Relaxed structures: FeCo5

In FeCo5, one Co atom in 30 (next to 10 Co and 2 Fe) was replaced by Zn or Pd. All runs used one cell of 36 atoms, in which the atoms and the lattice relaxed.

FeCo5 (P-62m), spin-polarized, relaxed in PBEsol:
{"group": "P-62m", "cell": {"a": 4.262, "c": 4.007}, "sites": [["Co", "2c", "1/3", "2/3", 0], ["Co", "3g", 0, 0.3364, 0.5], ["Fe", "1a", 0, 0, 0]]}

Zn substituting for Co (next to 10 Co and 2 Fe) in FeCo5 (P-62m), 1 in 30, spin-polarized, relaxed in PBEsol:
{"group": "Amm2", "cell": {"a": 8.023, "b": 7.402, "c": 12.814}, "sites": [["Co", "2a", 0, 0, 0.2205], ["Co", "2a", 0, 0, 0.5536], ["Co", "2b", 0.5, 0, 0.2213], ["Co", "2b", 0.5, 0, 0.555], ["Co", "2b", 0.5, 0, 0.8885], ["Co", "4d", 0, 0.1649, 0.3882], ["Co", "4d", 0, 0.1693, 0.0576], ["Co", "4d", 0, 0.1715, 0.7202], ["Co", "4e", 0.5, 0.1677, 0.7232], ["Co", "4e", 0.5, 0.1678, 0.3895], ["Co", "4e", 0.5, 0.1688, 0.0562], ["Co", "8f", 0.2499, 0.1662, 0.4999], ["Co", "8f", 0.2515, 0.1666, 0.167], ["Co", "8f", 0.2533, 0.1678, 0.8331], ["Fe", "4c", 0.2473, 0, 0.666], ["Fe", "4c", 0.2493, 0, 0.3331], ["Fe", "4c", 0.2526, 0, 0.0027], ["Zn", "2a", 0, 0, 0.8876]]}

Pd substituting for Co (next to 10 Co and 2 Fe) in FeCo5 (P-62m), 1 in 30, spin-polarized, relaxed in PBEsol:
{"group": "Amm2", "cell": {"a": 8.041, "b": 7.424, "c": 12.85}, "sites": [["Co", "2a", 0, 0, 0.1121], ["Co", "2a", 0, 0, 0.445], ["Co", "2a", 0, 0, 0.7792], ["Co", "2b", 0.5, 0, 0.4455], ["Co", "2b", 0.5, 0, 0.7792], ["Co", "4d", 0, 0.1669, 0.6102], ["Co", "4d", 0, 0.1676, 0.2777], ["Co", "4d", 0, 0.1698, 0.944], ["Co", "4e", 0.5, 0.1625, 0.6112], ["Co", "4e", 0.5, 0.1698, 0.9411], ["Co", "4e", 0.5, 0.1727, 0.2796], ["Co", "8f", 0.2448, 0.1703, 0.1676], ["Co", "8f", 0.2487, 0.1665, 0.8332], ["Co", "8f", 0.2502, 0.1659, 0.5], ["Fe", "4c", 0.2453, 0, 0.9976], ["Fe", "4c", 0.2499, 0, 0.6671], ["Fe", "4c", 0.252, 0, 0.3334], ["Pd", "2b", 0.5, 0, 0.1123]]}
